Mg5Ag3 (Cmmm)

This crystal was built from Mg5Au3 (Cmmm) by replacing Au by Ag.

How was it computed?
The geometry is from r2SCAN (VASP, 450 eV cutoff) under symmetry constraints. Values from the machine-learned potential PET-MAD-S 1.6 and optPBE-vdW (VASP) follow a separate relaxation.

Computing times, on virtual CPUs of a shared Intel Xeon server
Method | k-points | One run
r2SCAN (VASP) | 7×7×8 | 4.5 min on 2 CPUs
optPBE-vdW (VASP) | 7×7×8 | 2.7 min on 1 CPU
HSE06 (VASP) | 6×6×8 | 8.8 min on 16 CPUs
PET-MAD-S 1.6 | n/a | under 1 s on 1 CPU
One run is the wall time to compute the 8-atom cell from scratch, at fixed geometry with those k-points, plus any analysis of its bands, orbitals and charges, which differs between methods. HSE06 (VASP) takes its exact exchange from every second k-point along each axis.

optPBE-vdW is a nonlocal van der Waals functional whose exchange was fitted to molecular dimers. The density of states is a broadened average over interpolated bands, and can be 20% or more from the value at the Fermi level itself.

What does the calculation predict?
Property | Method and value
Formation energy (eV/atom) | r2SCAN gives −0.161, PET-MAD-S 1.6 gives −0.151, optPBE-vdW gives −0.183
Volume per atom (Å³) | r2SCAN gives 18.74, PET-MAD-S 1.6 gives 18.86, optPBE-vdW gives 19.32
Bulk modulus (GPa) | PET-MAD-S 1.6 gives 57
Density of states at E_F (states/eV per atom) | r2SCAN gives 0.27, optPBE-vdW gives 0.30

It has no band gap in r2SCAN, and the states at the Fermi level are mainly Ag p, Ag d and Mg p. It has none in HSE06 either.

What is known of its stability?
At 0 K, PET-MAD-S 1.6 finds a vibration that is very soft or unstable.

Where are the atoms?
The crystal is orthorhombic (Cmmm). Its primitive cell in extended XYZ format, in Å:
8
Lattice="3.3717 -4.7251 0 3.3717 4.7251 0 0 0 4.7059" pbc="T T T"
Mg 0 0 0
Mg 1.686 2.363 0
Mg 1.686 -2.363 0
Mg 1.828 0 2.353
Mg 4.915 0 2.353
Ag 3.372 0 0
Ag 3.372 -2.516 2.353
Ag 3.372 2.516 2.353